Relaxed structures: WMoS4

In WMoS4, one W atom in 4 was replaced by Nb, In or Bi. All runs used one cell of 24 atoms, in which the atoms and the lattice relaxed.

In substituting for W in WMoS4 (P-6m2), 1 in 4, relaxed in PBE+D3(BJ) (GPAW):
{"group": "P-6m2", "cell": {"a": 6.449, "c": 11.958}, "sites": [["In", "1b", 0, 0, 0.5], ["Mo", "1c", "1/3", "2/3", 0], ["Mo", "3j", 0.3333, 0.1667, 0], ["S", "2g", 0, 0, 0.129], ["S", "2h", "1/3", "2/3", 0.3723], ["S", "6n", 0.3526, 0.1763, 0.3658], ["S", "6n", 0.5, 0, 0.1288], ["W", "3k", 0.5027, 0.0054, 0.5]]}
